Orthorhombic Be2Zn2STe3 from first principles

Be2Zn2STe3 was derived from Be2Hg2STe3 (Pmm2; itself made from HgTe by substitution) by replacing Hg by Zn.

HSE06: hybrid DFT (our DFT code), gave the structure
r2SCAN: meta-GGA DFT (our DFT code), relaxed for itself
PET-MAD-S 1.6: machine-learned potential, relaxed for itself
MS-PBEl: meta-GGA DFT (VASP), relaxed for itself

Computing times, on virtual CPUs of a shared AMD EPYC server
Method | k-points | One run
HSE06 (our DFT code) | 6×6×2 | 1.8 min on 2 CPUs
r2SCAN (our DFT code) | 6×6×2 | 61 s on 1 CPU
MS-PBEl (VASP) | 6×6×2 | not given
mBJ (VASP) | 6×6×2 | not given
GLLB-SC (GPAW) | 6×6×2 | not given
HISS (our DFT code) | 5×5×2 | 2.4 min on 1 CPU
PET-MAD-S 1.6 | n/a | under 1 s on 1 CPU
One run is the wall time to compute the 8-atom cell from scratch, at fixed geometry with those k-points, plus any analysis of its bands, orbitals and charges, which differs between methods. Semilocal runs correct the energies, forces and stresses of HISS (our DFT code) for a coarse k-mesh, and a single run's time leaves them out.

Spin-orbit coupling is left out of the properties listed below, though the crystal holds Te. The formation energy's elemental references include the S8 molecule. MS-PBEl is a meta-GGA “made simple”, meant for molecules on metals. MS-PBEl typically makes a semiconductor's gap 0.7 eV too narrow.

The crystal is orthorhombic (Pmm2). Its primitive cell in POSCAR format:
Be2Zn2STe3
1.0
0 4.0429 0
4.0149 0 0
0 0 -11.4582
Be S Te Zn
2 1 3 2
Direct
0 0 0.5187
0.5 0.5 0.7617
0.5 0 0.8521
0.5 0 0.3989
0 0.5 0.6406
0 0.5 0.1102
0 0 0.9649
0.5 0.5 0.253

Property | Method and value
Band gap (eV) | HSE06 gives 2.33, r2SCAN gives 1.98, MS-PBEl gives 1.86
Formation energy (eV/atom) | HSE06 gives −0.605, r2SCAN gives −0.585, PET-MAD-S 1.6 gives −0.609, MS-PBEl gives −0.478
Volume per atom (Å³) | HSE06 gives 23.25, r2SCAN gives 23.22, PET-MAD-S 1.6 gives 23.19, MS-PBEl gives 23.49
Bulk modulus (GPa) | PET-MAD-S 1.6 gives 57
Harmonic-mean electron mass (m_e) | r2SCAN gives 0.334, MS-PBEl gives 0.284
Harmonic-mean hole mass (m_e) | r2SCAN gives 0.32, MS-PBEl gives 0.31

In HSE06 the gap is direct. Local-orbital PBEsol+D3(BJ) in the program GPAW disagrees on the harmonic-mean electron mass, giving 0.186 m_e.

At 0 K, HSE06 finds no imaginary vibration at the zone centre.